Relaxed structures: Ge2MoCrTe6

In a sheet of Ge2MoCrTe6, every Te atom was replaced by S or Se. Each began in the structure of Ge2MoCrTe6, and the atoms and the in-plane lattice relaxed within its symmetry.

A sheet of Ge2MoCrS6, spin-polarized, not the ground state, relaxed in PBE (VASP):
10
Lattice="0 6.1209 0 -5.3009 -3.0605 0 0 0 16.0333" pbc="T T F"
S -3.34 1.97 6.474
S -0.036 2.244 6.474
S -1.925 4.968 6.474
Ge 0 0 6.843
Mo -3.534 0 8.017
Cr -1.767 3.06 8.017
Ge 0 0 9.19
S -1.925 1.153 9.56
S -0.036 3.877 9.56
S -3.34 4.151 9.56

A sheet of Ge2MoCrSe6, spin-polarized, not the ground state, relaxed in PBE (VASP):
10
Lattice="0 6.4462 0 -5.5826 -3.2231 0 0 0 16.2023" pbc="T T F"
Se -3.507 2.072 6.455
Se -0.04 2.373 6.455
Se -2.035 5.225 6.455
Ge 0 0 6.917
Mo -3.722 0 8.101
Cr -1.861 3.223 8.101
Ge 0 0 9.286
Se -2.035 1.221 9.748
Se -0.04 4.073 9.748
Se -3.507 4.375 9.748
